Relaxed structures: IrPtGe2

Films of IrPtGe2 with (100) faces were cut to different thicknesses. Each has the bulk's composition, and bare surfaces. Indices refer to the conventional cell of the ordered crystal (Pmn21). The in-plane lattice was held at the bulk's, and all atoms relaxed.

The (100) surface of IrPtGe2 (Pmn21), 3.6 Å film, relaxed in LDA (GPAW):
8
Lattice="5.4874 0 0 0 6.1446 0 0 0 14.8233" pbc="T T F"
Ge 2.743 3.073 6.093
Ge 0.001 6.144 6.093
Pt 1.372 1.536 7.411
Ir 4.116 1.536 7.411
Ir 1.372 4.608 7.412
Pt 4.116 4.609 7.412
Ge 2.744 0.001 8.73
Ge 5.487 3.071 8.73

The (100) surface of IrPtGe2 (Pmn21), 5.5 Å film, relaxed in LDA (GPAW):
12
Lattice="5.4874 0 0 0 6.1446 0 0 0 16.6466" pbc="T T F"
Ge 5.184 0.441 6.5
Ge 2.426 2.65 6.514
Pt 4.162 4.388 6.59
Ir 1.414 4.827 6.581
Pt 1.324 1.309 8.323
Ir 4.075 1.727 8.323
Ge 0.282 3.624 8.323
Ge 2.94 5.595 8.323
Ge 5.184 0.441 10.146
Ge 2.426 2.65 10.133
Pt 4.162 4.388 10.056
Ir 1.414 4.827 10.066

The (100) surface of IrPtGe2 (Pmn21), 7.3 Å film, relaxed in LDA (GPAW):
16
Lattice="5.4874 0 0 0 6.1446 0 0 0 18.4699" pbc="T T F"
Ge 5.187 0.387 6.436
Ge 2.427 2.682 6.389
Pt 4.192 4.358 6.681
Ir 1.452 4.845 6.692
Ir 4.097 1.761 8.143
Pt 1.346 1.31 8.196
Ge 0.315 3.626 8.411
Ge 2.988 5.609 8.41
Ge 5.172 0.553 10.059
Ge 2.499 2.537 10.06
Pt 4.141 4.383 10.274
Ir 1.39 4.833 10.327
Pt 1.296 1.286 11.789
Ir 4.035 1.773 11.778
Ge 0.3 3.46 12.034
Ge 3.06 5.754 12.081
